Relaxed structures: MgZrPdZn

One point defect at a time was put into MgZrPdZn: Mg vacancy; Zr-on-Mg antisite. The perfect cell has 32 atoms. Its lattice was held, and the atoms relaxed.

MgZrPdZn (F-43m), relaxed in r2SCAN+SOC:
{"group": "F-43m", "cell": {"a": 6.515}, "sites": [["Mg", "4a", 0, 0, 0], ["Pd", "4d", 0.25, 0.25, 0.75], ["Zn", "4c", 0.25, 0.25, 0.25], ["Zr", "4b", 0, 0, 0.5]]}

A neutral Mg vacancy in MgZrPdZn (F-43m), 32-atom cell, relaxed in r2SCAN:
{"group": "F-43m", "cell": {"a": 13.033}, "sites": [["Mg", "4b", 0, 0, 0.5], ["Mg", "24g", 0.0007, 0.25, 0.75], ["Pd", "16e", 0.1238, 0.1238, 0.6238], ["Pd", "16e", 0.1257, 0.1257, 0.1257], ["Zn", "16e", 0.1225, 0.1225, 0.8775], ["Zn", "16e", 0.1233, 0.1233, 0.3767], ["Zr", "4c", 0.25, 0.25, 0.25], ["Zr", "4d", 0.25, 0.25, 0.75], ["Zr", "24f", 0, 0, 0.2486]]}

A neutral Mg vacancy in MgZrPdZn (F-43m), 32-atom cell, relaxed in PBEsol:
{"group": "F-43m", "cell": {"a": 12.944}, "sites": [["Mg", "4b", 0, 0, 0.5], ["Mg", "24g", 0.0008, 0.25, 0.75], ["Pd", "16e", 0.124, 0.124, 0.624], ["Pd", "16e", 0.1248, 0.1248, 0.1248], ["Zn", "16e", 0.1208, 0.1208, 0.8792], ["Zn", "16e", 0.1236, 0.1236, 0.3764], ["Zr", "4c", 0.25, 0.25, 0.25], ["Zr", "4d", 0.25, 0.25, 0.75], ["Zr", "24f", 0, 0, 0.2495]]}

A neutral Mg vacancy in MgZrPdZn (F-43m), 32-atom cell, relaxed in r2SCAN+SOC:
{"group": "F-43m", "cell": {"a": 13.031}, "sites": [["Mg", "4b", 0, 0, 0.5], ["Mg", "24g", 0.0007, 0.25, 0.75], ["Pd", "16e", 0.1238, 0.1238, 0.6238], ["Pd", "16e", 0.1257, 0.1257, 0.1257], ["Zn", "16e", 0.1225, 0.1225, 0.8775], ["Zn", "16e", 0.1233, 0.1233, 0.3767], ["Zr", "4c", 0.25, 0.25, 0.25], ["Zr", "4d", 0.25, 0.25, 0.75], ["Zr", "24f", 0, 0, 0.2486]]}

A neutral Zr-on-Mg antisite in MgZrPdZn (F-43m), 32-atom cell, relaxed in r2SCAN:
{"group": "F-43m", "cell": {"a": 13.033}, "sites": [["Mg", "4b", 0, 0, 0.5], ["Mg", "24g", 0.0008, 0.25, 0.25], ["Pd", "16e", 0.1201, 0.1201, 0.1201], ["Pd", "16e", 0.1265, 0.1265, 0.6265], ["Zn", "16e", 0.126, 0.126, 0.374], ["Zn", "16e", 0.1271, 0.1271, 0.8729], ["Zr", "4a", 0, 0, 0], ["Zr", "4c", 0.25, 0.25, 0.25], ["Zr", "4d", 0.25, 0.25, 0.75], ["Zr", "24f", 0, 0, 0.2542]]}

A neutral Zr-on-Mg antisite in MgZrPdZn (F-43m), 32-atom cell, relaxed in PBEsol:
{"group": "F-43m", "cell": {"a": 12.944}, "sites": [["Mg", "4b", 0, 0, 0.5], ["Mg", "24g", 0.0007, 0.25, 0.25], ["Pd", "16e", 0.1205, 0.1205, 0.1205], ["Pd", "16e", 0.1264, 0.1264, 0.6264], ["Zn", "16e", 0.1259, 0.1259, 0.3741], ["Zn", "16e", 0.127, 0.127, 0.873], ["Zr", "4a", 0, 0, 0], ["Zr", "4c", 0.25, 0.25, 0.25], ["Zr", "4d", 0.25, 0.25, 0.75], ["Zr", "24f", 0, 0, 0.254]]}

A neutral Zr-on-Mg antisite in MgZrPdZn (F-43m), 32-atom cell, relaxed in r2SCAN+SOC:
{"group": "F-43m", "cell": {"a": 13.031}, "sites": [["Mg", "4b", 0, 0, 0.5], ["Mg", "24g", 0.0008, 0.25, 0.25], ["Pd", "16e", 0.1201, 0.1201, 0.1201], ["Pd", "16e", 0.1265, 0.1265, 0.6265], ["Zn", "16e", 0.126, 0.126, 0.374], ["Zn", "16e", 0.1271, 0.1271, 0.8729], ["Zr", "4a", 0, 0, 0], ["Zr", "4c", 0.25, 0.25, 0.25], ["Zr", "4d", 0.25, 0.25, 0.75], ["Zr", "24f", 0, 0, 0.2542]]}
